LuScO2Cl2 (P4mm)

LuScO2Cl2 was derived from LuScO2Br2 (P4mm; itself made from ScOBr by substitution) by replacing Br by Cl.

PBE+D3(BJ): plane-wave DFT (VASP), gave the structure
SevenNet-l3i5+D3(BJ): machine-learned potential, relaxed for itself

Computing times, on virtual CPUs of a shared server
Method | k-points | One run
PBE+D3(BJ) (VASP) | 8×8×3 | 82 s on 1 CPU
SevenNet-l3i5+D3(BJ) | n/a | under 1 s on 1 CPU
One run is the wall time to compute the 6-atom cell from scratch, at fixed geometry with those k-points, plus any analysis of its bands, orbitals and charges, which differs between methods.

A machine-learned potential finds that this structure, once disturbed, distorts and gains at least 14 meV per atom. PBE+D3(BJ) (VASP): With the Lu_3 pseudopotential, Lu's bonds to O and F come out up to about 1% shorter than in all-electron runs with the same functional, and volumes up to 4% smaller. In PBE+D3(BJ), the conduction edge lies off the points of symmetry and was only roughly located, which at times puts the electron mass 10% or more off.

The crystal is tetragonal (P4mm). Its primitive cell in extended XYZ format, in Å:
6
Lattice="-3.6391 0 0 0 -3.6391 0 0 0 7.2465" pbc="T T T"
O 0 -1.82 0.029
O -1.82 0 0.029
Sc 0 0 1.042
Cl 0 0 4.74
Cl -1.82 -1.82 2.535
Lu -1.82 -1.82 6.118

Sc has 4 Cl at 2.98 and 4 O at 2.08 Å.

Property | PBE+D3(BJ) | SevenNet-l3i5+D3(BJ)
Band gap (eV) | 3.99 | n/a
Formation energy (eV/atom) | −3.087 | −3.089
Volume per atom (Å³) | 15.99 | 15.03
Mean static permittivity | 38.7 | n/a
Harmonic-mean electron mass (m_e) | 1.892 | n/a
Harmonic-mean hole mass (m_e) | 0.97 | n/a
Long-wavelength refractive index | 2.09 | n/a
Highest TO phonon at Γ (cm⁻¹) | 590 | 562

In PBE+D3(BJ) the gap is indirect; the valence edge is mainly O p and Cl p; the conduction edge is mainly Sc d.

At 0 K, PBE+D3(BJ) finds it unstable against strain.